PdCl3F (Cm)

This crystal was built from PdF4 (Fdd2) by replacing 75% of the F by Cl in an ordered pattern.

The DFT code relaxed the cell in r2SCAN, with the DFT code's soft PAW datasets, plane waves to 500 eV, Gaussian smearing of 0.1 eV. A copy was also relaxed with PBEsol and the machine-learned potential PET-MAD-S 1.6.

Computing times, on virtual CPUs of a shared AMD EPYC server
Method | k-points | One run
r2SCAN | 7×7×7 | 3.9 min on 1 CPU
PBEsol | 7×7×7 | 2.3 min on 1 CPU
r2SCAN+SOC | 7×7×7 | 3.4 min on 4 CPUs
PET-MAD-S 1.6 | n/a | under 1 s on 1 CPU
PBEsol+DMFT (w2dynamics) | 6×6×6 | not given
One run is the wall time to compute the 10-atom cell from scratch, at fixed geometry with those k-points, plus any analysis of its bands, orbitals and charges, which differs between methods. DMFT's k-points and times are for primitive cells, which can have fewer atoms, and one run covers its bands and all the iterations of its loop.

The density of states is a broadened average over interpolated bands, and can be 20% or more from the value at the Fermi level itself.

Method | Formation energy (eV/atom) | Volume per atom (Å³) | Bulk modulus (GPa) | Density of states within 0.4 eV of E_F (states/eV per atom)
r2SCAN | −0.627 | 20.32 | n/a | 0.55
PBEsol | −0.543 | 19.51 | n/a | 0.60
PET-MAD-S 1.6 | −0.633 | 20.31 | 33 | n/a

It has no band gap in r2SCAN, and the states at the Fermi level are mainly Cl p and Pd d. Dynamical mean-field theory (PBEsol+DMFT in w2dynamics; U = 5.2 eV and J = 0.7 eV on Pd d; a static U of 4 eV on Cl p and 12 eV on F p) describes the paramagnet at 600 K. Such results depend on U and J, and some true Mott insulators stay metals. The paramagnet is a semimetal, or has a gap too narrow to survive at this temperature. It has no large unscreened d moment.

At 0 K, r2SCAN finds no imaginary vibration at the zone centre. Its r2SCAN energy of mixing from PdF4 and PdCl4 in the I41md structure is +15 meV/atom.

data_PdCl3F
_symmetry_space_group_name_H-M 'Cm'
_symmetry_Int_Tables_number 8
_cell_length_a 9.856
_cell_length_b 7.825
_cell_length_c 7.188
_cell_angle_alpha 90
_cell_angle_beta 132.85
_cell_angle_gamma 90
loop_
_atom_site_label
_atom_site_fract_x
_atom_site_fract_y
_atom_site_fract_z
Cl1 0.0058 0.2093 0.7708
Cl2 0.2993 0 0.8073
F1 0.6973 0 0.2528
Cl3 0.0054 0.1958 0.2507
F2 0.2935 0 0.2423
Cl4 0.6856 0 0.692
Pd1 0.0045 0 0.9835
Pd2 0.4973 0 0.233